Relaxed structures: Hf4IrAu

In Hf4IrAu, a fraction x of the Au atoms was replaced by Ag. Every composition used one cell of 12 atoms with 2 of these sites, and the atoms and the lattice relaxed.

Hf4IrAu (P4/mmm), relaxed in mBEEF (VASP):
{"group": "P4/mmm", "cell": {"a": 3.21, "c": 11.004}, "sites": [["Au", "1d", 0.5, 0.5, 0.5], ["Hf", "2g", 0, 0, 0.3314], ["Hf", "2h", 0.5, 0.5, 0.1482], ["Ir", "1a", 0, 0, 0]]}

Hf4IrAu (P4/mmm), relaxed in HSEsol (our DFT code):
{"group": "P4/mmm", "cell": {"a": 3.186, "c": 11.324}, "sites": [["Au", "1d", 0.5, 0.5, 0.5], ["Hf", "2g", 0, 0, 0.3307], ["Hf", "2h", 0.5, 0.5, 0.1495], ["Ir", "1a", 0, 0, 0]]}

Hf8Ir2AgAu (I4/mmm), relaxed in PBEsol (our DFT code):
{"group": "I4/mmm", "cell": {"a": 4.564, "c": 22.058}, "sites": [["Ag", "2b", 0, 0, 0.5], ["Au", "2a", 0, 0, 0], ["Hf", "4e", 0, 0, 0.1761], ["Hf", "4e", 0, 0, 0.3243], ["Hf", "8g", 0, 0.5, 0.0849], ["Ir", "4d", 0, 0.5, 0.25]]}

Hf8Ir2AgAu (I4/mmm), relaxed in mBEEF (VASP):
{"group": "I4/mmm", "cell": {"a": 4.534, "c": 22.147}, "sites": [["Ag", "2b", 0, 0, 0.5], ["Au", "2a", 0, 0, 0], ["Hf", "4e", 0, 0, 0.1766], ["Hf", "4e", 0, 0, 0.3239], ["Hf", "8g", 0, 0.5, 0.0855], ["Ir", "4d", 0, 0.5, 0.25]]}

Hf8Ir2AgAu (I4/mmm), relaxed in HSEsol (our DFT code):
{"group": "I4/mmm", "cell": {"a": 4.509, "c": 22.69}, "sites": [["Ag", "2b", 0, 0, 0.5], ["Au", "2a", 0, 0, 0], ["Hf", "4e", 0, 0, 0.1758], ["Hf", "4e", 0, 0, 0.3247], ["Hf", "8g", 0, 0.5, 0.0855], ["Ir", "4d", 0, 0.5, 0.25]]}

Hf8Ir2AgAu (I4/mmm), relaxed in HSE06 (our DFT code):
{"group": "I4/mmm", "cell": {"a": 4.544, "c": 22.949}, "sites": [["Ag", "2b", 0, 0, 0.5], ["Au", "2a", 0, 0, 0], ["Hf", "4e", 0, 0, 0.1761], ["Hf", "4e", 0, 0, 0.3245], ["Hf", "8g", 0, 0.5, 0.0859], ["Ir", "4d", 0, 0.5, 0.25]]}

Hf4IrAg (P4/mmm), relaxed in r2SCAN (our DFT code):
{"group": "P4/mmm", "cell": {"a": 3.239, "c": 11.239}, "sites": [["Ag", "1d", 0.5, 0.5, 0.5], ["Hf", "2g", 0, 0, 0.3278], ["Hf", "2h", 0.5, 0.5, 0.1473], ["Ir", "1a", 0, 0, 0]]}

Hf4IrAg (P4/mmm), relaxed in PBEsol (our DFT code):
{"group": "P4/mmm", "cell": {"a": 3.225, "c": 11.07}, "sites": [["Ag", "1d", 0.5, 0.5, 0.5], ["Hf", "2g", 0, 0, 0.3285], ["Hf", "2h", 0.5, 0.5, 0.1477], ["Ir", "1a", 0, 0, 0]]}

Hf4IrAg (P4/mmm), relaxed in mBEEF (VASP):
{"group": "P4/mmm", "cell": {"a": 3.205, "c": 11.143}, "sites": [["Ag", "1d", 0.5, 0.5, 0.5], ["Hf", "2g", 0, 0, 0.3261], ["Hf", "2h", 0.5, 0.5, 0.1463], ["Ir", "1a", 0, 0, 0]]}

Hf4IrAg (P4/mmm), relaxed in HSEsol (our DFT code):
{"group": "P4/mmm", "cell": {"a": 3.19, "c": 11.378}, "sites": [["Ag", "1d", 0.5, 0.5, 0.5], ["Hf", "2g", 0, 0, 0.3268], ["Hf", "2h", 0.5, 0.5, 0.1481], ["Ir", "1a", 0, 0, 0]]}
